Relaxed structures: Mg2ZnCl6

In Mg2ZnCl6, every Mg atom was replaced by Ca, Cu or Cd. Each began in the structure of Mg2ZnCl6, and the atoms and the lattice relaxed within its symmetry.

Mg2ZnCl6 (C2/m), relaxed in optB88-vdW (SIESTA):
{"group": "C2/m", "cell": {"a": 6.27, "b": 10.86, "c": 6.096, "beta": 110.0}, "sites": [["Cl", "4i", 0.2483, 0, 0.757], ["Cl", "8j", 0.2455, 0.1647, 0.2433], ["Mg", "4g", 0, 0.3333, 0], ["Zn", "2a", 0, 0, 0]]}

Ca2ZnCl6 (C2/m), relaxed in optB88-vdW (SIESTA):
{"group": "C2/m", "cell": {"a": 6.745, "b": 11.706, "c": 6.049, "beta": 111.77}, "sites": [["Ca", "4g", 0, 0.3328, 0], ["Cl", "4i", 0.2236, 0, 0.7546], ["Cl", "8j", 0.2379, 0.1541, 0.2544], ["Zn", "2a", 0, 0, 0]]}

Cu2ZnCl6 (C2/m), spin-polarized, unstable to distortion according to a learned potential, relaxed in optB88-vdW (SIESTA):
{"group": "C2/m", "cell": {"a": 6.108, "b": 10.629, "c": 5.949, "beta": 109.77}, "sites": [["Cl", "4i", 0.2478, 0.5, 0.2485], ["Cl", "8j", 0.2496, 0.333, 0.7551], ["Cu", "4g", 0, 0.3341, 0], ["Zn", "2a", 0, 0, 0]]}

Cd2ZnCl6 (C2/m), relaxed in PBE+D3(BJ) (VASP):
{"group": "C2/m", "cell": {"a": 6.513, "b": 11.289, "c": 6.234, "beta": 110.32}, "sites": [["Cd", "4g", 0, 0.333, 0], ["Cl", "4i", 0.2337, 0, 0.7598], ["Cl", "8j", 0.238, 0.1573, 0.2438], ["Zn", "2a", 0, 0, 0]]}

Cd2ZnCl6 (C2/m), relaxed in optB88-vdW (SIESTA):
{"group": "C2/m", "cell": {"a": 6.504, "b": 11.277, "c": 6.076, "beta": 110.88}, "sites": [["Cd", "4g", 0, 0.3326, 0], ["Cl", "4i", 0.2315, 0, 0.752], ["Cl", "8j", 0.2414, 0.1575, 0.2532], ["Zn", "2a", 0, 0, 0]]}

Cd2ZnCl6 (C2/m), held on the lattice of Mg2ZnCl6, relaxed in PBE+D3(BJ) (VASP):
{"group": "C2/m", "cell": {"a": 6.223, "b": 10.781, "c": 6.211, "beta": 109.49}, "sites": [["Cd", "4g", 0, 0.3326, 0], ["Cl", "4i", 0.2299, 0, 0.7487], ["Cl", "8j", 0.2423, 0.1572, 0.2558], ["Zn", "2a", 0, 0, 0]]}

Cd2ZnCl6 (C2/m), held on the lattice of Mg2ZnCl6, relaxed in optB88-vdW (SIESTA):
{"group": "C2/m", "cell": {"a": 6.27, "b": 10.861, "c": 6.097, "beta": 110.01}, "sites": [["Cd", "4g", 0, 0.3322, 0], ["Cl", "4i", 0.2287, 0, 0.7444], ["Cl", "8j", 0.2444, 0.1573, 0.2618], ["Zn", "2a", 0, 0, 0]]}
